Relaxed structures: TiSiC2

In TiSiC2, every Ti atom was replaced by Zr, Hf or W. Each began in the structure of TiSiC2, and the atoms and the lattice relaxed within its symmetry.

HfSiC2 (P3m1), held on the lattice of TiSiC2, relaxed in PBEsol (VASP):
{"group": "P3m1", "cell": {"a": 3.192, "c": 10.506}, "sites": [["C", "1a", 0, 0, 0.2799], ["C", "1b", "1/3", "2/3", 0.7209], ["C", "1c", "2/3", "1/3", 0.0022], ["C", "1c", "2/3", "1/3", 0.4993], ["Hf", "1b", "1/3", "2/3", 0.9237], ["Hf", "1c", "2/3", "1/3", 0.2003], ["Si", "1a", 0, 0, 0.4499], ["Si", "1c", "2/3", "1/3", 0.6758]]}
